Relaxed structures: LiPVO4F

The amount of Mo in LiPVO4F was varied, by putting it in place of one V atom (site 1 of 2) in cells of 48 and 32 atoms. In each cell the atoms and the lattice relaxed.

LiPVO4F (P-1), spin-polarized, relaxed in HSE06:
{"group": "P-1", "cell": {"a": 5.166, "b": 5.303, "c": 7.309, "alpha": 106.95, "beta": 108.85, "gamma": 97.69}, "sites": [["F", "2i", 0.1285, 0.9277, 0.2626], ["Li", "2i", 0.2701, 0.6185, 0.1876], ["O", "2i", 0.1313, 0.6674, 0.8903], ["O", "2i", 0.248, 0.7848, 0.6099], ["O", "2i", 0.3068, 0.339, 0.6573], ["O", "2i", 0.3659, 0.2468, 0.0857], ["P", "2i", 0.323, 0.6404, 0.7636], ["V", "1a", 0, 0, 0], ["V", "1b", 0, 0, 0.5]]}

LiPVO4F (P-1), spin-polarized, relaxed in PBEsol:
{"group": "P-1", "cell": {"a": 5.169, "b": 5.296, "c": 7.218, "alpha": 106.81, "beta": 108.49, "gamma": 98.29}, "sites": [["F", "2i", 0.1257, 0.9318, 0.2641], ["Li", "2i", 0.2667, 0.6163, 0.1903], ["O", "2i", 0.1251, 0.6625, 0.8894], ["O", "2i", 0.2468, 0.781, 0.6027], ["O", "2i", 0.3083, 0.3352, 0.6569], ["O", "2i", 0.3676, 0.2422, 0.0838], ["P", "2i", 0.3206, 0.6394, 0.762], ["V", "1a", 0, 0, 0], ["V", "1b", 0, 0, 0.5]]}

LiPVO4F (P-1), spin-polarized, relaxed in r2SCAN+D3(BJ)-ATM:
{"group": "P-1", "cell": {"a": 5.139, "b": 5.288, "c": 7.236, "alpha": 106.75, "beta": 108.87, "gamma": 98.08}, "sites": [["F", "2i", 0.1377, 0.9317, 0.2657], ["Li", "2i", 0.2671, 0.6175, 0.1898], ["O", "2i", 0.1212, 0.6603, 0.887], ["O", "2i", 0.2491, 0.7839, 0.6079], ["O", "2i", 0.3116, 0.3395, 0.6576], ["O", "2i", 0.3685, 0.2414, 0.0763], ["P", "2i", 0.3215, 0.6398, 0.7646], ["V", "1a", 0, 0, 0], ["V", "1b", 0, 0, 0.5]]}

LiPVO4F (P-1), spin-polarized, relaxed in HSE12s:
{"group": "P-1", "cell": {"a": 5.146, "b": 5.282, "c": 7.275, "alpha": 107.0, "beta": 108.86, "gamma": 97.57}, "sites": [["F", "2i", 0.1278, 0.9273, 0.2625], ["Li", "2i", 0.2707, 0.6192, 0.1868], ["O", "2i", 0.1332, 0.6679, 0.8911], ["O", "2i", 0.2472, 0.7829, 0.61], ["O", "2i", 0.307, 0.3382, 0.6583], ["O", "2i", 0.3658, 0.2475, 0.0865], ["P", "2i", 0.3236, 0.6395, 0.7638], ["V", "1a", 0, 0, 0], ["V", "1b", 0, 0, 0.5]]}

Mo substituting for V (site 1 of 2) in LiPVO4F (P-1), 16.7% Mo, spin-polarized, relaxed in HSE06:
{"group": "P-1", "cell": {"a": 7.486, "b": 7.716, "c": 11.037, "alpha": 100.24, "beta": 100.0, "gamma": 117.27}, "sites": [["F", "2i", 0.0669, 0.3295, 0.5973], ["F", "2i", 0.2796, 0.0088, 0.0693], ["F", "2i", 0.4021, 0.6636, 0.2647], ["Li", "2i", 0.137, 0.9489, 0.4328], ["Li", "2i", 0.1999, 0.3875, 0.2411], ["Li", "2i", 0.475, 0.2887, 0.1034], ["Mo", "1a", 0, 0, 0], ["O", "2i", 0.0069, 0.9255, 0.814], ["O", "2i", 0.0219, 0.6764, 0.6602], ["O", "2i", 0.0356, 0.6474, 0.1381], ["O", "2i", 0.1423, 0.03, 0.6316], ["O", "2i", 0.2028, 0.3126, 0.033], ["O", "2i", 0.2994, 0.6875, 0.5246], ["O", "2i", 0.3143, 0.6592, 0.0018], ["O", "2i", 0.3144, 0.4047, 0.8398], ["O", "2i", 0.3475, 0.2608, 0.4901], ["O", "2i", 0.355, 0.0115, 0.3283], ["O", "2i", 0.3646, 0.9806, 0.8064], ["O", "2i", 0.4754, 0.3665, 0.3045], ["P", "2i", 0.1419, 0.9069, 0.7287], ["P", "2i", 0.1908, 0.4286, 0.9333], ["P", "2i", 0.4773, 0.2411, 0.4001], ["V", "1g", 0, 0.5, 0.5], ["V", "2i", 0.3319, 0.3322, 0.6651], ["V", "2i", 0.3371, 0.8338, 0.1666]]}

Mo substituting for V (site 1 of 2) in LiPVO4F (P-1), 16.7% Mo, spin-polarized, relaxed in PBEsol:
{"group": "P-1", "cell": {"a": 7.455, "b": 7.662, "c": 10.971, "alpha": 100.08, "beta": 100.52, "gamma": 116.58}, "sites": [["F", "2i", 0.0692, 0.3339, 0.5974], ["F", "2i", 0.2763, 0.0044, 0.0679], ["F", "2i", 0.4048, 0.667, 0.265], ["Li", "2i", 0.1385, 0.9485, 0.4346], ["Li", "2i", 0.2003, 0.3888, 0.239], ["Li", "2i", 0.4797, 0.2885, 0.1071], ["Mo", "1a", 0, 0, 0], ["O", "2i", 0.0089, 0.9306, 0.8156], ["O", "2i", 0.0179, 0.6732, 0.6605], ["O", "2i", 0.0379, 0.6429, 0.1395], ["O", "2i", 0.1402, 0.0278, 0.6284], ["O", "2i", 0.1996, 0.3113, 0.0364], ["O", "2i", 0.2966, 0.6919, 0.5242], ["O", "2i", 0.3127, 0.399, 0.8405], ["O", "2i", 0.3166, 0.661, 0.0026], ["O", "2i", 0.3496, 0.2649, 0.49], ["O", "2i", 0.3528, 0.0084, 0.3279], ["O", "2i", 0.3662, 0.9757, 0.8076], ["O", "2i", 0.4753, 0.3643, 0.3003], ["P", "2i", 0.1429, 0.9064, 0.7283], ["P", "2i", 0.189, 0.4284, 0.9336], ["P", "2i", 0.4788, 0.2405, 0.3993], ["V", "1g", 0, 0.5, 0.5], ["V", "2i", 0.3318, 0.3325, 0.665], ["V", "2i", 0.3375, 0.8331, 0.1674]]}

Mo substituting for V (site 1 of 2) in LiPVO4F (P-1), 16.7% Mo, spin-polarized, relaxed in r2SCAN:
{"group": "P-1", "cell": {"a": 7.448, "b": 7.702, "c": 10.985, "alpha": 100.27, "beta": 100.11, "gamma": 116.92}, "sites": [["F", "2i", 0.0649, 0.3298, 0.5995], ["F", "2i", 0.2822, 0.0095, 0.0669], ["F", "2i", 0.4006, 0.6648, 0.2671], ["Li", "2i", 0.1377, 0.9481, 0.4333], ["Li", "2i", 0.1986, 0.3888, 0.2381], ["Li", "2i", 0.4767, 0.2896, 0.1059], ["Mo", "1a", 0, 0, 0], ["O", "2i", 0.0055, 0.932, 0.812], ["O", "2i", 0.0217, 0.6762, 0.6617], ["O", "2i", 0.0365, 0.6472, 0.1386], ["O", "2i", 0.1429, 0.0281, 0.6281], ["O", "2i", 0.2019, 0.315, 0.0372], ["O", "2i", 0.2989, 0.6875, 0.5239], ["O", "2i", 0.3144, 0.6594, 0.0003], ["O", "2i", 0.3151, 0.3984, 0.8415], ["O", "2i", 0.3462, 0.2667, 0.4882], ["O", "2i", 0.3552, 0.0118, 0.3294], ["O", "2i", 0.3646, 0.9801, 0.8074], ["O", "2i", 0.4763, 0.3653, 0.3009], ["P", "2i", 0.1414, 0.9076, 0.7279], ["P", "2i", 0.1909, 0.4278, 0.9342], ["P", "2i", 0.4772, 0.2423, 0.3992], ["V", "1g", 0, 0.5, 0.5], ["V", "2i", 0.3317, 0.3316, 0.665], ["V", "2i", 0.3375, 0.8343, 0.1664]]}

Mo substituting for V (site 1 of 2) in LiPVO4F (P-1), 16.7% Mo, spin-polarized, relaxed in r2SCAN+D3(BJ)-ATM:
{"group": "P-1", "cell": {"a": 7.417, "b": 7.671, "c": 10.941, "alpha": 100.22, "beta": 100.13, "gamma": 116.8}, "sites": [["F", "2i", 0.0643, 0.3299, 0.6006], ["F", "2i", 0.2832, 0.0097, 0.0659], ["F", "2i", 0.4002, 0.6653, 0.2681], ["Li", "2i", 0.1381, 0.9478, 0.4334], ["Li", "2i", 0.198, 0.3893, 0.2371], ["Li", "2i", 0.4774, 0.2897, 0.1066], ["Mo", "1a", 0, 0, 0], ["O", "2i", 0.0044, 0.9335, 0.8113], ["O", "2i", 0.0207, 0.6749, 0.6623], ["O", "2i", 0.0365, 0.6461, 0.139], ["O", "2i", 0.1433, 0.027, 0.6268], ["O", "2i", 0.2012, 0.3161, 0.0387], ["O", "2i", 0.2989, 0.6889, 0.5237], ["O", "2i", 0.3151, 0.6605, 0.9997], ["O", "2i", 0.316, 0.3967, 0.8423], ["O", "2i", 0.3453, 0.268, 0.4876], ["O", "2i", 0.3544, 0.0107, 0.3297], ["O", "2i", 0.3643, 0.9788, 0.8078], ["O", "2i", 0.4769, 0.3645, 0.2998], ["P", "2i", 0.1408, 0.907, 0.7276], ["P", "2i", 0.191, 0.4282, 0.9345], ["P", "2i", 0.477, 0.2419, 0.3989], ["V", "1g", 0, 0.5, 0.5], ["V", "2i", 0.3316, 0.3314, 0.665], ["V", "2i", 0.3377, 0.8345, 0.1664]]}

Mo substituting for V (site 1 of 2) in LiPVO4F (P-1), 16.7% Mo, spin-polarized, relaxed in HSE12s:
{"group": "P-1", "cell": {"a": 7.452, "b": 7.676, "c": 10.999, "alpha": 100.17, "beta": 100.05, "gamma": 117.24}, "sites": [["F", "2i", 0.067, 0.3294, 0.5969], ["F", "2i", 0.28, 0.0089, 0.0698], ["F", "2i", 0.4022, 0.6634, 0.2643], ["Li", "2i", 0.1364, 0.9492, 0.4326], ["Li", "2i", 0.2008, 0.3873, 0.2415], ["Li", "2i", 0.4744, 0.2887, 0.1029], ["Mo", "1a", 0, 0, 0], ["O", "2i", 0.0064, 0.9248, 0.8139], ["O", "2i", 0.0208, 0.6762, 0.6598], ["O", "2i", 0.0347, 0.6468, 0.1372], ["O", "2i", 0.1413, 0.0299, 0.6318], ["O", "2i", 0.2039, 0.3129, 0.0327], ["O", "2i", 0.3003, 0.6883, 0.5254], ["O", "2i", 0.3141, 0.4053, 0.8397], ["O", "2i", 0.3152, 0.6595, 0.0021], ["O", "2i", 0.3477, 0.2602, 0.4901], ["O", "2i", 0.3543, 0.0113, 0.328], ["O", "2i", 0.3633, 0.98, 0.8057], ["O", "2i", 0.4749, 0.3665, 0.3049], ["P", "2i", 0.1408, 0.9062, 0.7285], ["P", "2i", 0.1916, 0.4293, 0.9335], ["P", "2i", 0.4766, 0.2404, 0.3999], ["V", "1g", 0, 0.5, 0.5], ["V", "2i", 0.3319, 0.3323, 0.6651], ["V", "2i", 0.3372, 0.8339, 0.1665]]}

Mo substituting for V (site 1 of 2) in LiPVO4F (P-1), 25% Mo, spin-polarized, relaxed in HSE06:
{"group": "P-1", "cell": {"a": 6.951, "b": 7.5, "c": 7.735, "alpha": 117.3, "beta": 91.0, "gamma": 90.17}, "sites": [["F", "2i", 0.1015, 0.7546, 0.0261], ["F", "2i", 0.3937, 0.7299, 0.4689], ["Li", "2i", 0.155, 0.5774, 0.7624], ["Li", "2i", 0.3641, 0.9221, 0.7328], ["Mo", "1a", 0, 0, 0], ["O", "2i", 0.0009, 0.6862, 0.3426], ["O", "2i", 0.0478, 0.8131, 0.7043], ["O", "2i", 0.2065, 0.0323, 0.4207], ["O", "2i", 0.241, 0.3925, 0.483], ["O", "2i", 0.2796, 0.0981, 0.013], ["O", "2i", 0.289, 0.4597, 0.0769], ["O", "2i", 0.45, 0.6746, 0.7854], ["O", "2i", 0.4858, 0.8053, 0.1524], ["P", "2i", 0.1009, 0.2236, 0.4608], ["P", "2i", 0.4073, 0.2769, 0.0411], ["V", "1h", 0.5, 0.5, 0.5], ["V", "2i", 0.246, 0.744, 0.2492]]}

Mo substituting for V (site 1 of 2) in LiPVO4F (P-1), 25% Mo, spin-polarized, relaxed in PBEsol:
{"group": "P-1", "cell": {"a": 6.897, "b": 7.471, "c": 7.685, "alpha": 116.66, "beta": 91.4, "gamma": 90.02}, "sites": [["F", "2i", 0.1001, 0.7574, 0.0296], ["F", "2i", 0.3953, 0.7279, 0.4654], ["Li", "2i", 0.158, 0.5749, 0.7639], ["Li", "2i", 0.3576, 0.9207, 0.7305], ["Mo", "1a", 0, 0, 0], ["O", "2i", 0.0027, 0.685, 0.3411], ["O", "2i", 0.0544, 0.8193, 0.7071], ["O", "2i", 0.2089, 0.0314, 0.4262], ["O", "2i", 0.2384, 0.3914, 0.4772], ["O", "2i", 0.2771, 0.1004, 0.0193], ["O", "2i", 0.2879, 0.4618, 0.0723], ["O", "2i", 0.4439, 0.6738, 0.7859], ["O", "2i", 0.4876, 0.8096, 0.1556], ["P", "2i", 0.0997, 0.2216, 0.4608], ["P", "2i", 0.4078, 0.2787, 0.0415], ["V", "1h", 0.5, 0.5, 0.5], ["V", "2i", 0.2483, 0.745, 0.2504]]}

Mo substituting for V (site 1 of 2) in LiPVO4F (P-1), 25% Mo, spin-polarized, relaxed in r2SCAN:
{"group": "P-1", "cell": {"a": 6.914, "b": 7.463, "c": 7.722, "alpha": 116.97, "beta": 91.18, "gamma": 90.16}, "sites": [["F", "2i", 0.0981, 0.7509, 0.0242], ["F", "2i", 0.3975, 0.7331, 0.4691], ["Li", "2i", 0.1569, 0.5769, 0.7626], ["Li", "2i", 0.3575, 0.922, 0.7303], ["Mo", "1a", 0, 0, 0], ["O", "2i", 0.0013, 0.3147, 0.6583], ["O", "2i", 0.055, 0.8168, 0.704], ["O", "2i", 0.2073, 0.0319, 0.4213], ["O", "2i", 0.2376, 0.3925, 0.4752], ["O", "2i", 0.2826, 0.0977, 0.0204], ["O", "2i", 0.2876, 0.4594, 0.0763], ["O", "2i", 0.4445, 0.6717, 0.785], ["O", "2i", 0.4879, 0.8059, 0.153], ["P", "2i", 0.0992, 0.2231, 0.4596], ["P", "2i", 0.4088, 0.277, 0.0426], ["V", "1h", 0.5, 0.5, 0.5], ["V", "2i", 0.2462, 0.7437, 0.2489]]}

Mo substituting for V (site 1 of 2) in LiPVO4F (P-1), 25% Mo, spin-polarized, relaxed in r2SCAN+D3(BJ)-ATM:
{"group": "P-1", "cell": {"a": 6.888, "b": 7.431, "c": 7.691, "alpha": 116.85, "beta": 91.31, "gamma": 90.19}, "sites": [["F", "2i", 0.0969, 0.7495, 0.0235], ["F", "2i", 0.3991, 0.7341, 0.4693], ["Li", "2i", 0.1573, 0.5768, 0.7627], ["Li", "2i", 0.3557, 0.9223, 0.7295], ["Mo", "1a", 0, 0, 0], ["O", "2i", 0.0023, 0.3155, 0.6596], ["O", "2i", 0.0574, 0.8184, 0.7037], ["O", "2i", 0.2079, 0.032, 0.4226], ["O", "2i", 0.2363, 0.393, 0.473], ["O", "2i", 0.2837, 0.0969, 0.0222], ["O", "2i", 0.2869, 0.4589, 0.0751], ["O", "2i", 0.4426, 0.6705, 0.7851], ["O", "2i", 0.4888, 0.8068, 0.1543], ["P", "2i", 0.0988, 0.2231, 0.4599], ["P", "2i", 0.4091, 0.2768, 0.0423], ["V", "1h", 0.5, 0.5, 0.5], ["V", "2i", 0.2462, 0.7435, 0.2487]]}

Mo substituting for V (site 1 of 2) in LiPVO4F (P-1), 25% Mo, spin-polarized, relaxed in HSE12s:
{"group": "P-1", "cell": {"a": 6.927, "b": 7.466, "c": 7.694, "alpha": 117.27, "beta": 91.07, "gamma": 90.13}, "sites": [["F", "2i", 0.1022, 0.7544, 0.0262], ["F", "2i", 0.393, 0.7297, 0.4688], ["Li", "2i", 0.1547, 0.5779, 0.7622], ["Li", "2i", 0.3647, 0.9212, 0.7334], ["Mo", "1a", 0, 0, 0], ["O", "2i", 0.0014, 0.6854, 0.3425], ["O", "2i", 0.0475, 0.8118, 0.704], ["O", "2i", 0.205, 0.0328, 0.4208], ["O", "2i", 0.2412, 0.3924, 0.4837], ["O", "2i", 0.2797, 0.0978, 0.0124], ["O", "2i", 0.2902, 0.459, 0.0766], ["O", "2i", 0.4504, 0.6756, 0.7856], ["O", "2i", 0.4852, 0.806, 0.1523], ["P", "2i", 0.1005, 0.2243, 0.4614], ["P", "2i", 0.4076, 0.276, 0.0405], ["V", "1h", 0.5, 0.5, 0.5], ["V", "2i", 0.2459, 0.7439, 0.2491]]}
